Relaxed structures: PbSi4C5

One point defect at a time was put into PbSi4C5: C vacancy (site 2 of 5); Si vacancy (site 2 of 4); Pb interstitial. The perfect cell has 30 atoms. Its lattice was held, and the atoms relaxed.

A neutral C vacancy (site 2 of 5) in PbSi4C5 (R3m), 30-atom cell, relaxed in PBE (VASP):
29
Lattice="0 0 5.5754 0 4.8284 -2.7877 -13.3232 0 -1.8585" pbc="T T T"
C -13.161 3.219 -1.866
Si -7.571 3.219 -1.869
C -5.738 3.219 -1.93
Si -12.557 1.614 -0.926
C -10.675 1.612 -0.928
Pb -4.698 1.609 -0.929
C -2.35 1.609 -0.929
Si -12.557 4.824 -0.926
C -10.675 4.826 -0.928
Si -10.066 0.001 0
C -8.184 0.003 0.002
Si -1.723 0.006 0.004
Si -10.062 3.219 -0.001
C -8.18 3.219 -0.004
Si -1.723 3.219 -0.008
C -13.161 1.602 0.934
Si -7.571 1.618 0.934
Si -7.571 4.82 0.934
C -5.739 1.67 0.964
C -5.739 4.768 0.964
Pb -4.698 0 1.858
C -2.35 0 1.859
Si -12.557 3.219 1.854
C -10.675 3.219 1.856
Pb -4.383 3.219 1.858
Si -10.066 1.609 2.788
C -8.184 1.606 2.789
Si -1.723 1.604 2.792
C -13.161 0.007 3.722

A neutral Si vacancy (site 2 of 4) in PbSi4C5 (R3m), 30-atom cell, relaxed in PBE (VASP):
29
Lattice="0 0 5.5754 0 4.8284 -2.7877 -13.3232 0 -1.8585" pbc="T T T"
Si -1.665 4.828 -2.79
C -13.087 3.218 -1.859
Si -7.488 3.22 -1.858
C -5.655 3.221 -1.856
Si -12.485 1.609 -0.939
C -10.585 1.609 -0.946
C -2.207 1.609 -0.94
Si -12.486 4.821 -0.926
C -10.585 4.815 -0.921
C -2.206 4.822 -0.926
Pb -4.567 1.609 -0.775
Si -10 0.033 0.019
Si -10 3.186 0.019
Si -1.665 3.22 -0.002
C -8.088 0.228 0.132
C -8.088 2.991 0.132
C -13.072 1.609 0.927
C -7.97 1.609 0.93
Si -7.488 4.828 0.93
C -5.655 4.827 0.932
Pb -4.566 0.133 1.785
Pb -4.566 3.086 1.785
Si -12.486 3.227 1.862
C -10.585 3.233 1.866
C -2.206 3.225 1.862
C -8.087 1.609 2.524
Si -10 1.609 2.749
Si -1.658 1.609 2.788
C -13.087 0.001 3.717

A neutral Pb interstitial in PbSi4C5 (R3m), 30-atom cell, relaxed in PBE (VASP):
31
Lattice="0 0 5.5754 0 4.8284 -2.7877 -13.3232 0 -1.8585" pbc="T T T"
C -8.187 4.775 -2.864
Si -10.04 4.785 -2.847
C -13.021 3.146 -1.945
Si -7.606 3.202 -1.834
C -5.762 3.182 -1.718
Si -12.411 1.578 -0.976
C -10.567 1.595 -0.975
Pb -4.484 1.567 -0.999
Si -12.487 4.782 -0.974
C -10.619 4.786 -0.98
Pb -4.547 4.823 -1.01
Si -1.467 2.828 -0.577
Si -10.021 3.2 -0.044
C -8.177 3.214 -0.029
Si -1.513 0.132 0.366
C -5.811 1.415 0.748
Si -7.619 1.528 0.812
C -13.001 1.54 0.868
Pb -2.878 3.298 1.313
C -2.525 0.925 1.652
Si -12.441 3.186 1.779
C -10.607 3.191 1.79
Pb -5.497 3.203 1.792
Si -10.043 1.597 2.72
C -8.19 1.63 2.701
Si -1.521 1.531 2.953
C -1.986 3.279 3.356
Si -7.615 0.068 3.611
C -5.808 0.18 3.555
C -12.991 0.01 3.71
C -2.14 1.067 4.577
